Relaxed structures: FeTe2

One point defect at a time was put into FeTe2: Fe vacancy; Te vacancy; Te interstitial. The perfect cell has 24 atoms. Its lattice was held, and the atoms relaxed.

A neutral Fe vacancy in FeTe2 (Pnnm), 24-atom cell, spin-polarized, relaxed in PBE:
{"group": "C2/m", "cell": {"a": 10.518, "b": 15.576, "c": 8.174, "beta": 130.05}, "sites": [["Fe", "2b", 0, 0.5, 0], ["Fe", "4g", 0, 0.247, 0], ["Fe", "4h", 0, 0.1276, 0.5], ["Fe", "4h", 0, 0.3759, 0.5], ["Te", "4i", 0.2058, 0.5, 0.6416], ["Te", "4i", 0.2064, 0, 0.6366], ["Te", "8j", 0.0673, 0.3741, 0.8622], ["Te", "8j", 0.0697, 0.1268, 0.8568], ["Te", "8j", 0.207, 0.2514, 0.6392]]}

A neutral Te interstitial in FeTe2 (Pnnm), 24-atom cell, spin-polarized, relaxed in PBE:
25
Lattice="-5.2592 6.2573 0 -5.2592 -6.2573 0 5.2592 0 7.7882" pbc="T T T"
Te -1.387 0.574 1.846
Te -2.614 3.13 1.846
Fe -2.586 -3.154 1.86
Te -3.884 -0.991 1.857
Te -6.53 0.906 1.897
Te -3.817 5.734 1.879
Fe -3.976 4.142 3.729
Te -3.975 -4.006 3.807
Te -1.156 -2.243 3.766
Fe -0.008 0.103 3.837
Fe -5.271 -0.113 3.867
Te -3.879 1.811 4.129
Te -1.11 4.012 4.091
Fe -2.534 -3.171 5.706
Te -1.36 -5.401 5.76
Te -3.772 -0.972 5.812
Te 1.528 -0.871 5.795
Te -1.377 0.825 5.789
Fe -2.55 3.055 5.875
Te -0.983 -2.232 7.385
Te 1.103 2.157 7.401
Te 1.262 -4.05 7.731
Fe -5.222 -0.055 7.682
Fe 0.049 -0.046 7.682
Te -1.171 3.982 7.743
